Relaxed structures: MgZn2Te3

In MgZn2Te3, one Zn atom in 8 (site 1 of 2) was replaced by Al, Cd or Au. All runs used one cell of 24 atoms, in which the atoms and the lattice relaxed.

MgZn2Te3 (P21), relaxed in r2SCAN:
{"group": "P2_1", "cell": {"a": 6.252, "b": 6.232, "c": 9.833, "beta": 108.54}, "sites": [["Mg", "2a", 0.0853, 0.75, 0.1705], ["Te", "2a", 0.0876, 0.5114, 0.6602], ["Te", "2a", 0.266, 0, 0], ["Te", "2a", 0.4274, 0.4885, 0.3398], ["Zn", "2a", 0.2513, 0.25, 0.5026], ["Zn", "2a", 0.4154, 0.75, 0.8308]]}

MgZn2Te3 (P21), relaxed in PBEsol:
{"group": "P2_1", "cell": {"a": 6.215, "b": 6.19, "c": 9.76, "beta": 108.57}, "sites": [["Mg", "2a", 0.0855, 0.75, 0.1709], ["Te", "2a", 0.088, 0.5128, 0.6595], ["Te", "2a", 0.2678, 0.0001, 0], ["Te", "2a", 0.4286, 0.4872, 0.3405], ["Zn", "2a", 0.2515, 0.25, 0.503], ["Zn", "2a", 0.4153, 0.75, 0.8307]]}

Al substituting for Zn (site 1 of 2) in MgZn2Te3 (P21), 1 in 8, relaxed in r2SCAN:
24
Lattice="6.2895 -0.0201 6.2853 -6.2755 0.0012 6.2713 3.157 -9.3646 0.0176" pbc="T T T"
Mg 3.133 -7.759 1.588
Te 1.63 -3.2 3.11
Te -1.664 -0.009 3.134
Te 4.775 -6.206 3.221
Zn 0.038 -7.755 4.683
Zn 3.18 -4.7 4.748
Mg -0.002 -1.577 4.721
Zn 6.278 -7.776 4.754
Te -1.476 -9.341 6.246
Te 1.54 -6.204 6.23
Te 7.823 -6.199 6.229
Te 1.677 -0.019 6.289
Te -1.602 -3.207 6.362
Te 4.672 -3.187 6.361
Zn 6.287 -4.719 7.833
Al -3.15 -1.571 7.84
Mg 3.183 -7.765 7.852
Zn 0.043 -4.739 7.886
Zn 3.15 -1.599 7.851
Te 1.644 -3.196 9.355
Te 1.516 -9.361 9.452
Te 4.797 -6.191 9.487
Zn 3.147 -4.703 10.974
Mg 0.005 -1.648 10.978

Al substituting for Zn (site 1 of 2) in MgZn2Te3 (P21), 1 in 8, relaxed in PBEsol:
24
Lattice="6.2582 -0.0213 6.2401 -6.2486 0.0069 6.2306 3.1476 -9.2889 0.0132" pbc="T T T"
Mg 3.122 -7.692 1.578
Te 1.625 -3.182 3.082
Te -1.672 -0.008 3.112
Te 4.761 -6.148 3.204
Zn 0.047 -7.691 4.651
Zn 6.248 -7.713 4.716
Zn 3.172 -4.655 4.709
Mg -0.006 -1.564 4.687
Te -1.458 -9.259 6.2
Te 1.528 -6.136 6.173
Te 7.783 -6.148 6.174
Te 1.677 -0.018 6.244
Te -1.6 -3.191 6.324
Te 4.642 -3.168 6.329
Mg 3.173 -7.688 7.786
Zn 0.043 -4.698 7.832
Zn 6.261 -4.687 7.773
Al -3.135 -1.555 7.787
Zn 3.129 -1.586 7.795
Te 1.642 -3.174 9.285
Te 1.502 -9.271 9.383
Te 4.783 -6.135 9.431
Zn 3.13 -4.665 10.895
Mg -0.002 -1.642 10.901

Cd substituting for Zn (site 1 of 2) in MgZn2Te3 (P21), 1 in 8, relaxed in r2SCAN:
24
Lattice="6.2715 -0.0006 6.2632 -6.2735 0.0006 6.2653 3.1372 -9.4088 -0.0005" pbc="T T T"
Mg 3.107 -7.77 1.575
Te 1.555 -3.278 3.139
Te -1.67 -0.003 3.129
Te 4.754 -6.212 3.212
Zn 0.002 -7.788 4.658
Zn 6.269 -7.778 4.738
Zn 3.139 -4.714 4.73
Mg -0.005 -1.602 4.699
Te -1.545 -9.303 6.187
Te 1.537 -6.257 6.201
Te 7.779 -6.171 6.208
Te -1.548 -3.292 6.269
Te 4.651 -3.19 6.331
Te 1.676 -0.013 6.256
Mg 3.163 -7.826 7.821
Zn 0.029 -4.768 7.831
Zn 6.243 -4.716 7.829
Cd -3.136 -1.575 7.829
Zn 3.135 -1.596 7.828
Te 1.614 -3.203 9.318
Te 4.745 -6.215 9.431
Te 1.535 -9.314 9.487
Zn 3.133 -4.709 10.93
Mg 0.003 -1.614 10.962

Cd substituting for Zn (site 1 of 2) in MgZn2Te3 (P21), 1 in 8, relaxed in PBEsol:
24
Lattice="6.2316 -0.0008 6.2186 -6.2345 0.0007 6.2215 3.1176 -9.3383 -0.0007" pbc="T T T"
Mg 3.087 -7.708 1.565
Te 1.552 -3.257 3.108
Te -1.673 -0.003 3.107
Te 4.729 -6.159 3.197
Zn 0.002 -7.729 4.624
Zn 6.229 -7.718 4.706
Zn 3.119 -4.675 4.696
Mg -0.006 -1.592 4.666
Te -1.526 -9.234 6.143
Te 1.521 -6.204 6.148
Te 7.727 -6.117 6.156
Te -1.545 -3.272 6.235
Te 1.678 -0.014 6.211
Te 4.615 -3.174 6.294
Mg 3.143 -7.765 7.764
Zn 0.028 -4.737 7.776
Zn 6.204 -4.683 7.773
Cd -3.116 -1.559 7.775
Zn 3.114 -1.585 7.773
Te 1.61 -3.188 9.242
Te 1.515 -9.245 9.423
Te 4.719 -6.162 9.372
Zn 3.112 -4.669 10.853
Mg 0.003 -1.612 10.884

Au substituting for Zn (site 1 of 2) in MgZn2Te3 (P21), 1 in 8, relaxed in r2SCAN:
24
Lattice="6.1819 -0.0027 6.2208 -6.1653 0.0034 6.2043 3.0915 -9.5118 0.0037" pbc="T T T"
Mg 3.099 -7.875 1.548
Zn 0.012 -4.754 1.567
Te 1.457 -9.508 3.091
Te 1.596 -3.283 3.097
Te 4.686 -6.282 3.199
Zn 0.005 -7.876 4.619
Zn 6.186 -7.875 4.709
Zn 3.104 -4.755 4.7
Mg 0.001 -1.594 4.66
Te 1.513 -6.312 6.15
Te -1.445 -9.444 6.154
Te 7.68 -6.248 6.17
Te -1.572 -3.301 6.233
Te 1.648 -0.008 6.226
Te 4.605 -3.229 6.296
Mg 3.089 -7.918 7.778
Zn 0.008 -4.803 7.752
Au -3.068 -1.606 7.752
Zn 3.098 -1.616 7.768
Te 1.591 -3.241 9.234
Te 1.464 -9.458 9.393
Te 4.686 -6.282 9.355
Zn 3.097 -4.756 10.836
Mg 0.022 -1.624 10.87

Au substituting for Zn (site 1 of 2) in MgZn2Te3 (P21), 1 in 8, relaxed in PBEsol:
24
Lattice="6.1608 -0.0023 6.1721 -6.1439 0.0023 6.1552 3.0796 -9.4201 0.0043" pbc="T T T"
Mg 3.078 -7.794 1.542
Zn 0.006 -4.71 1.555
Te 1.593 -3.249 3.05
Te -1.647 0 3.07
Te 4.674 -6.215 3.182
Zn -0.003 -7.803 4.591
Mg -0.001 -1.591 4.625
Zn 6.17 -7.8 4.666
Zn 3.086 -4.701 4.654
Te -1.438 -9.358 6.119
Te 1.504 -6.249 6.091
Te 7.647 -6.179 6.114
Te -1.568 -3.271 6.207
Te 4.58 -3.204 6.249
Te 1.661 -0.011 6.169
Mg 3.086 -7.841 7.713
Zn 0.014 -4.765 7.692
Au -3.056 -1.585 7.69
Zn 3.087 -1.604 7.708
Te 1.593 -3.219 9.156
Te 1.454 -9.371 9.308
Te 4.674 -6.215 9.293
Zn 3.092 -4.701 10.761
Mg 0.024 -1.608 10.784
